Relaxed structures: MoSi7C8

The amount of N in MoSi7C8 was varied, by putting it in place of one C atom (site 1 of 8) in cells of 64 and 16 atoms. In each cell the atoms and the lattice relaxed.

N substituting for C (site 1 of 8) in MoSi7C8 (R3m), 3.12% N, relaxed in PBE (VASP):
{"group": "R3m", "cell": {"a": 6.187, "c": 62.349}, "sites": [["C", "3a", 0, 0, 0.1544], ["C", "3a", 0, 0, 0.2855], ["C", "3a", 0, 0, 0.4468], ["C", "3a", 0, 0, 0.5283], ["C", "3a", 0, 0, 0.6589], ["C", "3a", 0, 0, 0.74], ["C", "3a", 0, 0, 0.902], ["C", "9b", 0, 0.5, 0.5282], ["C", "9b", 0.0002, 0.5001, 0.1544], ["C", "9b", 0.0006, 0.5003, 0.9021], ["C", "9b", 0.0006, 0.5003, 0.6594], ["C", "9b", 0.0024, 0.5012, 0.7397], ["C", "9b", 0.1667, 0.3335, 0.6186], ["C", "9b", 0.1668, 0.3336, 0.7804], ["C", "9b", 0.1675, 0.335, 0.3661], ["Mo", "3a", 0, 0, 0.2509], ["Mo", "9b", 0.1667, 0.3334, 0.5841], ["N", "3a", 0, 0, 0.0331], ["Si", "3a", 0, 0, 0.0012], ["Si", "3a", 0, 0, 0.124], ["Si", "3a", 0, 0, 0.4165], ["Si", "3a", 0, 0, 0.498], ["Si", "3a", 0, 0, 0.6276], ["Si", "3a", 0, 0, 0.7097], ["Si", "3a", 0, 0, 0.8718], ["Si", "9b", 0, 0.5, 0.8718], ["Si", "9b", 0.0004, 0.5002, 0.4168], ["Si", "9b", 0.0008, 0.5004, 0.6276], ["Si", "9b", 0.1667, 0.3334, 0.8313], ["Si", "9b", 0.1667, 0.3334, 0.4573], ["Si", "9b", 0.1674, 0.3348, 0.3352], ["Si", "9b", 0.169, 0.338, 0.0429]]}

N substituting for C (site 1 of 8) in MoSi7C8 (R3m), 12.5% N, relaxed in PBE (VASP):
16
Lattice="1.5427 2.672 0 -1.5427 2.672 0 0 -1.7813 20.7542" pbc="T T T"
C 0 1.781 0.36
Si 0 1.781 2.455
C 0 3.563 2.921
Mo 0 3.563 5.119
C 0 0 6.123
Si 0 0 7.996
C 0 1.781 8.641
Si 0 1.781 10.521
C 0 3.563 11.171
Si 0 3.563 13.056
C 0 1.781 13.71
Si 0 1.781 15.582
C 0 0 16.228
Si 0 0 18.057
N 0 3.563 18.688
Si 0 3.563 20.656

N substituting for C (site 1 of 8) in MoSi7C8 (R3m), 12.5% N, relaxed in r2SCAN (VASP):
16
Lattice="1.5346 2.658 0 -1.5346 2.658 0 0 -1.772 20.6634" pbc="T T T"
C 0 1.772 0.344
Si 0 1.772 2.452
C 0 3.544 2.896
Mo 0 3.544 5.104
C 0 0 6.107
Si 0 0 7.969
C 0 1.772 8.611
Si 0 1.772 10.479
C 0 3.544 11.126
Si 0 3.544 13
C 0 1.772 13.651
Si 0 1.772 15.512
C 0 0 16.156
Si 0 0 17.972
N 0 3.544 18.596
Si 0 3.544 20.56
